Relaxed structures: Sc4Ru2NiGa

In Sc4Ru2NiGa, one Sc atom in 16 (next to 3 Ga, 1 Ni, 4 Ru and 6 Sc) was replaced by Ti or Y. All runs used one cell of 32 atoms, in which the atoms and the lattice relaxed.

Sc4Ru2NiGa (R-3m), relaxed in r2SCAN+rVV10:
{"group": "R-3m", "cell": {"a": 4.53, "c": 22.263}, "sites": [["Ga", "3b", 0, 0, 0.5], ["Ni", "3a", 0, 0, 0], ["Ru", "6c", 0, 0, 0.2492], ["Sc", "6c", 0, 0, 0.1212], ["Sc", "6c", 0, 0, 0.3721]]}

Ti substituting for Sc (next to 3 Ga, 1 Ni, 4 Ru and 6 Sc) in Sc4Ru2NiGa (R-3m), 1 in 16, relaxed in r2SCAN:
{"group": "R3m", "cell": {"a": 9.063, "c": 22.276}, "sites": [["Ga", "3a", 0, 0, 0.0001], ["Ga", "9b", 0.009, 0.5045, 0.0012], ["Ni", "3a", 0, 0, 0.4968], ["Ni", "9b", 0.1681, 0.3362, 0.8329], ["Ru", "3a", 0, 0, 0.2539], ["Ru", "3a", 0, 0, 0.7498], ["Ru", "9b", 0.1669, 0.3338, 0.5841], ["Ru", "9b", 0.1723, 0.3447, 0.0811], ["Sc", "3a", 0, 0, 0.1282], ["Sc", "3a", 0, 0, 0.6227], ["Sc", "3a", 0, 0, 0.8719], ["Sc", "9b", 0.0004, 0.5002, 0.128], ["Sc", "9b", 0.0006, 0.5003, 0.3784], ["Sc", "9b", 0.0007, 0.5003, 0.6211], ["Sc", "9b", 0.1674, 0.3347, 0.2058], ["Ti", "3a", 0, 0, 0.3792]]}

Ti substituting for Sc (next to 3 Ga, 1 Ni, 4 Ru and 6 Sc) in Sc4Ru2NiGa (R-3m), 1 in 16, relaxed in PBEsol:
{"group": "R3m", "cell": {"a": 8.991, "c": 22.103}, "sites": [["Ga", "3a", 0, 0, 0.4999], ["Ga", "9b", 0.1712, 0.3425, 0.8321], ["Ni", "3a", 0, 0, 0.0031], ["Ni", "9b", 0.0032, 0.5016, 0.0005], ["Ru", "3a", 0, 0, 0.2459], ["Ru", "3a", 0, 0, 0.7504], ["Ru", "9b", 0.0003, 0.5002, 0.2491], ["Ru", "9b", 0.0116, 0.5058, 0.7524], ["Sc", "3a", 0, 0, 0.3717], ["Sc", "3a", 0, 0, 0.6282], ["Sc", "3a", 0, 0, 0.8774], ["Sc", "9b", 0.0015, 0.5007, 0.6276], ["Sc", "9b", 0.1668, 0.3335, 0.7052], ["Sc", "9b", 0.167, 0.334, 0.4548], ["Sc", "9b", 0.1671, 0.3341, 0.2124], ["Ti", "3a", 0, 0, 0.1206]]}

Ti substituting for Sc (next to 3 Ga, 1 Ni, 4 Ru and 6 Sc) in Sc4Ru2NiGa (R-3m), 1 in 16, relaxed in r2SCAN+rVV10:
{"group": "R3m", "cell": {"a": 9.034, "c": 22.203}, "sites": [["Ga", "3a", 0, 0, 0.4999], ["Ga", "9b", 0.171, 0.342, 0.8322], ["Ni", "3a", 0, 0, 0.0032], ["Ni", "9b", 0.0028, 0.5014, 0.0004], ["Ru", "3a", 0, 0, 0.2461], ["Ru", "3a", 0, 0, 0.7503], ["Ru", "9b", 0.0004, 0.5002, 0.2493], ["Ru", "9b", 0.0111, 0.5055, 0.7522], ["Sc", "3a", 0, 0, 0.3718], ["Sc", "3a", 0, 0, 0.628], ["Sc", "3a", 0, 0, 0.8774], ["Sc", "9b", 0.0013, 0.5007, 0.6276], ["Sc", "9b", 0.1668, 0.3337, 0.7053], ["Sc", "9b", 0.167, 0.3339, 0.4549], ["Sc", "9b", 0.167, 0.334, 0.2122], ["Ti", "3a", 0, 0, 0.1209]]}

Y substituting for Sc (next to 3 Ga, 1 Ni, 4 Ru and 6 Sc) in Sc4Ru2NiGa (R-3m), 1 in 16, relaxed in r2SCAN:
{"group": "R3m", "cell": {"a": 9.137, "c": 22.416}, "sites": [["Ga", "3a", 0, 0, 0.0004], ["Ga", "9b", 0.1719, 0.3438, 0.3318], ["Ni", "3a", 0, 0, 0.5027], ["Ni", "9b", 0.0012, 0.5006, 0.5003], ["Ru", "3a", 0, 0, 0.249], ["Ru", "3a", 0, 0, 0.7487], ["Ru", "9b", 0.0003, 0.5002, 0.2508], ["Ru", "9b", 0.0076, 0.5038, 0.7503], ["Sc", "3a", 0, 0, 0.128], ["Sc", "3a", 0, 0, 0.6195], ["Sc", "3a", 0, 0, 0.8725], ["Sc", "9b", 0.0007, 0.5004, 0.621], ["Sc", "9b", 0.0007, 0.5004, 0.8718], ["Sc", "9b", 0.1669, 0.3337, 0.7123], ["Sc", "9b", 0.1686, 0.3372, 0.4617], ["Y", "3a", 0, 0, 0.3789]]}

Y substituting for Sc (next to 3 Ga, 1 Ni, 4 Ru and 6 Sc) in Sc4Ru2NiGa (R-3m), 1 in 16, relaxed in PBEsol:
{"group": "R3m", "cell": {"a": 9.059, "c": 22.241}, "sites": [["Ga", "3a", 0, 0, 0.4995], ["Ga", "9b", 0.0105, 0.5053, 0.5015], ["Ni", "3a", 0, 0, 0.9974], ["Ni", "9b", 0.1673, 0.3347, 0.333], ["Ru", "3a", 0, 0, 0.2508], ["Ru", "3a", 0, 0, 0.7514], ["Ru", "9b", 0.1668, 0.3337, 0.5824], ["Ru", "9b", 0.1704, 0.3409, 0.0831], ["Sc", "3a", 0, 0, 0.3719], ["Sc", "3a", 0, 0, 0.6275], ["Sc", "3a", 0, 0, 0.8807], ["Sc", "9b", 0.0004, 0.5002, 0.1209], ["Sc", "9b", 0.0037, 0.5019, 0.3716], ["Sc", "9b", 0.167, 0.334, 0.2124], ["Sc", "9b", 0.1671, 0.3342, 0.9616], ["Y", "3a", 0, 0, 0.121]]}

Y substituting for Sc (next to 3 Ga, 1 Ni, 4 Ru and 6 Sc) in Sc4Ru2NiGa (R-3m), 1 in 16, relaxed in r2SCAN+rVV10:
{"group": "R3m", "cell": {"a": 9.106, "c": 22.342}, "sites": [["Ga", "3a", 0, 0, 0.4997], ["Ga", "9b", 0.0104, 0.5052, 0.5015], ["Ni", "3a", 0, 0, 0.9974], ["Ni", "9b", 0.1672, 0.3345, 0.333], ["Ru", "3a", 0, 0, 0.251], ["Ru", "3a", 0, 0, 0.7513], ["Ru", "9b", 0.1668, 0.3337, 0.5825], ["Ru", "9b", 0.1704, 0.3408, 0.083], ["Sc", "3a", 0, 0, 0.372], ["Sc", "3a", 0, 0, 0.6275], ["Sc", "3a", 0, 0, 0.8804], ["Sc", "9b", 0.0004, 0.5002, 0.1211], ["Sc", "9b", 0.0038, 0.5019, 0.3716], ["Sc", "9b", 0.167, 0.334, 0.2123], ["Sc", "9b", 0.167, 0.3341, 0.9615], ["Y", "3a", 0, 0, 0.1211]]}
